Relaxed structures: SnGe

In SnGe at 2 GPa, every Sn atom was replaced by Si, Ta, Pt or Pb. Each began in the structure of SnGe, and the atoms and the lattice relaxed at 2 GPa within its symmetry.

SnGe (C2/m), at 2 GPa, relaxed in AM05 (VASP):
{"group": "C2/m", "cell": {"a": 14.156, "b": 4.291, "c": 7.441, "beta": 99.72}, "sites": [["Ge", "4i", 0.0882, 0.5, 0.0241], ["Ge", "4i", 0.1526, 0.5, 0.7381], ["Sn", "4i", 0.0997, 0, 0.5431], ["Sn", "4i", 0.1591, 0, 0.2029]]}

SnGe (C2/m), at 2 GPa, relaxed in HSE12 (our DFT code):
{"group": "C2/m", "cell": {"a": 14.109, "b": 4.275, "c": 7.414, "beta": 99.67}, "sites": [["Ge", "4i", 0.0882, 0.5, 0.0237], ["Ge", "4i", 0.1527, 0.5, 0.738], ["Sn", "4i", 0.0996, 0, 0.5434], ["Sn", "4i", 0.159, 0, 0.2028]]}

SnGe (C2/m), at 2 GPa, relaxed in LDA (CP2K):
{"group": "C2/m", "cell": {"a": 13.887, "b": 4.21, "c": 7.292, "beta": 99.69}, "sites": [["Ge", "4i", 0.0882, 0.5, 0.0238], ["Ge", "4i", 0.1527, 0.5, 0.7376], ["Sn", "4i", 0.0994, 0, 0.5426], ["Sn", "4i", 0.1589, 0, 0.2031]]}

SiGe (C2/m), at 2 GPa, relaxed in r2SCAN (our DFT code):
{"group": "C2/m", "cell": {"a": 12.912, "b": 3.897, "c": 6.74, "beta": 100.0}, "sites": [["Ge", "4i", 0.0956, 0.5, 0.0348], ["Ge", "4i", 0.1572, 0.5, 0.713], ["Si", "4i", 0.092, 0, 0.528], ["Si", "4i", 0.1554, 0, 0.2237]]}

SiGe (C2/m), at 2 GPa, relaxed in PBEsol (our DFT code):
{"group": "C2/m", "cell": {"a": 12.896, "b": 3.893, "c": 6.73, "beta": 100.01}, "sites": [["Ge", "4i", 0.0957, 0.5, 0.0348], ["Ge", "4i", 0.1572, 0.5, 0.7126], ["Si", "4i", 0.0919, 0, 0.5279], ["Si", "4i", 0.1553, 0, 0.2239]]}

SiGe (C2/m), at 2 GPa, relaxed in HSE06 (our DFT code):
{"group": "C2/m", "cell": {"a": 12.923, "b": 3.9, "c": 6.746, "beta": 99.99}, "sites": [["Ge", "4i", 0.0957, 0.5, 0.0348], ["Ge", "4i", 0.1572, 0.5, 0.7127], ["Si", "4i", 0.0919, 0, 0.5278], ["Si", "4i", 0.1553, 0, 0.2239]]}

SiGe (C2/m), at 2 GPa, relaxed in HSE12 (our DFT code):
{"group": "C2/m", "cell": {"a": 12.903, "b": 3.894, "c": 6.736, "beta": 99.99}, "sites": [["Ge", "4i", 0.0956, 0.5, 0.0347], ["Ge", "4i", 0.1572, 0.5, 0.7128], ["Si", "4i", 0.092, 0, 0.5278], ["Si", "4i", 0.1553, 0, 0.2238]]}

PtGe (C2/m), at 2 GPa, relaxed in r2SCAN (our DFT code):
{"group": "C2/m", "cell": {"a": 13.208, "b": 3.398, "c": 6.73, "beta": 108.73}, "sites": [["Ge", "4i", 0.0767, 0.5, 0.7783], ["Ge", "4i", 0.148, 0.5, 0.1707], ["Pt", "4i", 0.0626, 0, 0.3689], ["Pt", "4i", 0.2246, 0.5, 0.6476]]}

PtGe (C2/m), at 2 GPa, relaxed in PBEsol (our DFT code):
{"group": "C2/m", "cell": {"a": 13.24, "b": 3.343, "c": 6.704, "beta": 108.27}, "sites": [["Ge", "4i", 0.0757, 0.5, 0.7718], ["Ge", "4i", 0.1453, 0.5, 0.165], ["Pt", "4i", 0.0652, 0, 0.3752], ["Pt", "4i", 0.2262, 0.5, 0.6483]]}

PtGe (C2/m), at 2 GPa, relaxed in HSE06 (our DFT code):
{"group": "C2/m", "cell": {"a": 13.396, "b": 3.322, "c": 6.688, "beta": 108.17}, "sites": [["Ge", "4i", 0.0759, 0.5, 0.7724], ["Ge", "4i", 0.1464, 0.5, 0.1658], ["Pt", "4i", 0.0642, 0, 0.3711], ["Pt", "4i", 0.2256, 0.5, 0.6504]]}

PtGe (C2/m), at 2 GPa, relaxed in HSE12 (our DFT code):
{"group": "C2/m", "cell": {"a": 13.415, "b": 3.306, "c": 6.667, "beta": 108.1}, "sites": [["Ge", "4i", 0.0758, 0.5, 0.7724], ["Ge", "4i", 0.1465, 0.5, 0.1654], ["Pt", "4i", 0.0642, 0, 0.3706], ["Pt", "4i", 0.2255, 0.5, 0.651]]}

PbGe (C2/m), at 2 GPa, relaxed in r2SCAN (our DFT code):
{"group": "C2/m", "cell": {"a": 14.512, "b": 4.422, "c": 7.682, "beta": 99.52}, "sites": [["Ge", "4i", 0.0855, 0.5, 0.0221], ["Ge", "4i", 0.1492, 0.5, 0.7481], ["Pb", "4i", 0.1023, 0, 0.5481], ["Pb", "4i", 0.1611, 0, 0.1981]]}

PbGe (C2/m), at 2 GPa, relaxed in PBEsol (our DFT code):
{"group": "C2/m", "cell": {"a": 14.47, "b": 4.41, "c": 7.642, "beta": 99.65}, "sites": [["Ge", "4i", 0.0856, 0.5, 0.0227], ["Ge", "4i", 0.1485, 0.5, 0.7467], ["Pb", "4i", 0.1025, 0, 0.5462], ["Pb", "4i", 0.162, 0, 0.1969]]}

PbGe (C2/m), at 2 GPa, relaxed in AM05 (VASP):
{"group": "C2/m", "cell": {"a": 14.533, "b": 4.432, "c": 7.673, "beta": 99.57}, "sites": [["Ge", "4i", 0.0858, 0.5, 0.0224], ["Ge", "4i", 0.149, 0.5, 0.7462], ["Pb", "4i", 0.1019, 0, 0.5459], ["Pb", "4i", 0.1614, 0, 0.1981]]}

PbGe (C2/m), at 2 GPa, relaxed in HSE06 (our DFT code):
{"group": "C2/m", "cell": {"a": 14.501, "b": 4.414, "c": 7.667, "beta": 99.48}, "sites": [["Ge", "4i", 0.0859, 0.5, 0.0213], ["Ge", "4i", 0.15, 0.5, 0.7456], ["Pb", "4i", 0.1019, 0, 0.5465], ["Pb", "4i", 0.1607, 0, 0.1974]]}

PbGe (C2/m), at 2 GPa, relaxed in HSE12 (our DFT code):
{"group": "C2/m", "cell": {"a": 14.456, "b": 4.4, "c": 7.641, "beta": 99.42}, "sites": [["Ge", "4i", 0.086, 0.5, 0.0212], ["Ge", "4i", 0.1503, 0.5, 0.7451], ["Pb", "4i", 0.1018, 0, 0.5464], ["Pb", "4i", 0.1605, 0, 0.1973]]}

PbGe (C2/m), at 2 GPa, relaxed in LDA (CP2K):
{"group": "C2/m", "cell": {"a": 14.14, "b": 4.304, "c": 7.457, "beta": 99.57}, "sites": [["Ge", "4i", 0.0866, 0.5, 0.022], ["Ge", "4i", 0.1505, 0.5, 0.743], ["Pb", "4i", 0.1011, 0, 0.5449], ["Pb", "4i", 0.1603, 0, 0.1992]]}
